Relaxed structures: NiCu9

The amount of Ag in NiCu9 was varied, by putting it in place of one Cu atom (site 1 of 5) in cells of 30 and 10 atoms. In each cell the atoms and the lattice relaxed.

Ag substituting for Cu (site 1 of 5) in NiCu9 (P-6m2), 3.7% Ag, spin-polarized, relaxed in r2SCAN (VASP):
{"group": "P31m", "cell": {"a": 4.384, "c": 20.858}, "sites": [["Ag", "1a", 0, 0, 0.3015], ["Cu", "1a", 0, 0, 0.0979], ["Cu", "1a", 0, 0, 0.6996], ["Cu", "1a", 0, 0, 0.8987], ["Cu", "2b", "1/3", "2/3", 0.0973], ["Cu", "2b", "1/3", "2/3", 0.3013], ["Cu", "2b", "1/3", "2/3", 0.6995], ["Cu", "2b", "1/3", "2/3", 0.8987], ["Cu", "3c", 0, 0.6606, 0.4059], ["Cu", "3c", 0, 0.6609, 0.1968], ["Cu", "3c", 0, 0.6666, 0.7991], ["Cu", "3c", 0, 0.667, 0.9981], ["Cu", "3c", 0, 0.6672, 0.6001], ["Ni", "1a", 0, 0, 0.5025], ["Ni", "2b", "1/3", "2/3", 0.5031]]}

Ag substituting for Cu (site 1 of 5) in NiCu9 (P-6m2), 3.7% Ag, spin-polarized, relaxed in PBEsol (VASP):
{"group": "P31m", "cell": {"a": 4.366, "c": 20.773}, "sites": [["Ag", "1a", 0, 0, 0.3015], ["Cu", "1a", 0, 0, 0.0982], ["Cu", "1a", 0, 0, 0.6994], ["Cu", "1a", 0, 0, 0.8986], ["Cu", "2b", "1/3", "2/3", 0.0976], ["Cu", "2b", "1/3", "2/3", 0.3015], ["Cu", "2b", "1/3", "2/3", 0.6993], ["Cu", "2b", "1/3", "2/3", 0.8986], ["Cu", "3c", 0, 0.6613, 0.1973], ["Cu", "3c", 0, 0.6613, 0.4057], ["Cu", "3c", 0, 0.6666, 0.799], ["Cu", "3c", 0, 0.6669, 0.9982], ["Cu", "3c", 0, 0.667, 0.5998], ["Ni", "1a", 0, 0, 0.5023], ["Ni", "2b", "1/3", "2/3", 0.5028]]}

Ag substituting for Cu (site 1 of 5) in NiCu9 (P-6m2), 11.1% Ag, spin-polarized, relaxed in r2SCAN (VASP):
10
Lattice="2.5746 0 0 -1.2873 2.2296 0 0 0 20.9995" pbc="T T T"
Cu 0 1.486 0.108
Cu 0 0 2.165
Cu 0 1.486 4.225
Cu 0 0 6.281
Cu 0 1.486 8.333
Ni 0 0 10.337
Cu 0 1.486 12.332
Ag 0 0 14.664
Cu 0 1.486 17.003
Cu 0 0 19.049

Ag substituting for Cu (site 1 of 5) in NiCu9 (P-6m2), 11.1% Ag, spin-polarized, relaxed in PBEsol (VASP):
10
Lattice="2.5616 0 0 -1.2808 2.2184 0 0 0 20.9015" pbc="T T T"
Cu 0 1.479 0.1
Cu 0 0 2.152
Cu 0 1.479 4.206
Cu 0 0 6.257
Cu 0 1.479 8.305
Ni 0 0 10.301
Cu 0 1.479 12.289
Ag 0 0 14.595
Cu 0 1.479 16.905
Cu 0 0 18.947
